Crystal record: LiCa5Cd5Sn (Imm2)

LiCa5Cd5Sn was modelled from Ca6Zn5Sn (Immm) by replacing 16.7% of the Ca by Li in an ordered pattern, then replacing Zn by Cd.

Structure relaxed by r2SCAN in our DFT code. Relaxed separately: the hybrid HSE06 (our DFT code), PBEsol (our DFT code) and the machine-learned potential MACE-MPA-0.

Computing times, on virtual CPUs of a shared Intel Xeon server
Method | k-points | One run
r2SCAN (our DFT code) | 6×6×6 | 3.6 min on 2 CPUs
r2SCAN (VASP) | 6×6×6 | not given
PBEsol (our DFT code) | 6×6×6 | 3.7 min on 1 CPU
HISS (our DFT code) | 6×6×6 | 2 min on 16 CPUs
HSE06 (our DFT code) | 6×6×6 | 1.8 min on 16 CPUs
MACE-MPA-0 | n/a | under 1 s on 1 CPU
One run is the wall time to compute the 12-atom cell from scratch, at fixed geometry with those k-points, plus any analysis of its bands, orbitals and charges, which differs between methods.

HSE06 tends to make a metal's bands too wide and its moments too large, so a GGA is often nearer to measurement. The density of states is a broadened average over interpolated bands, and can be 20% or more from the value at the Fermi level itself.

Formation energy (eV/atom): r2SCAN gives −0.396, HSE06 gives −0.355, PBEsol gives −0.383, MACE-MPA-0 gives −0.382
Volume per atom (Å³): r2SCAN gives 26.34, HSE06 gives 27.08, PBEsol gives 25.38, MACE-MPA-0 gives 27.22
Bulk modulus (GPa): MACE-MPA-0 gives 27
Density of states within 0.4 eV of E_F (states/eV per atom): r2SCAN gives 0.50, HSE06 gives 0.45, PBEsol gives 0.54

It has no band gap in r2SCAN. It has none in HISS or HSE06 either.

At 0 K, MACE-MPA-0 finds no imaginary vibration in a supercell of 48 atoms.

data_LiCa5Cd5Sn
_symmetry_space_group_name_H-M 'Imm2'
_symmetry_Int_Tables_number 44
_cell_length_a 5.273
_cell_length_b 15.801
_cell_length_c 7.587
_cell_angle_alpha 90
_cell_angle_beta 90
_cell_angle_gamma 90
loop_
_atom_site_label
_atom_site_fract_x
_atom_site_fract_y
_atom_site_fract_z
Li1 0 0 0.7509
Ca1 0 0 0.2503
Ca2 0 0.3385 0.7505
Ca3 0 0.3237 0.2509
Cd1 0 0.5 0.4624
Cd2 0 0.1554 0.9808
Cd3 0 0.1588 0.5208
Sn1 0 0.5 0.0305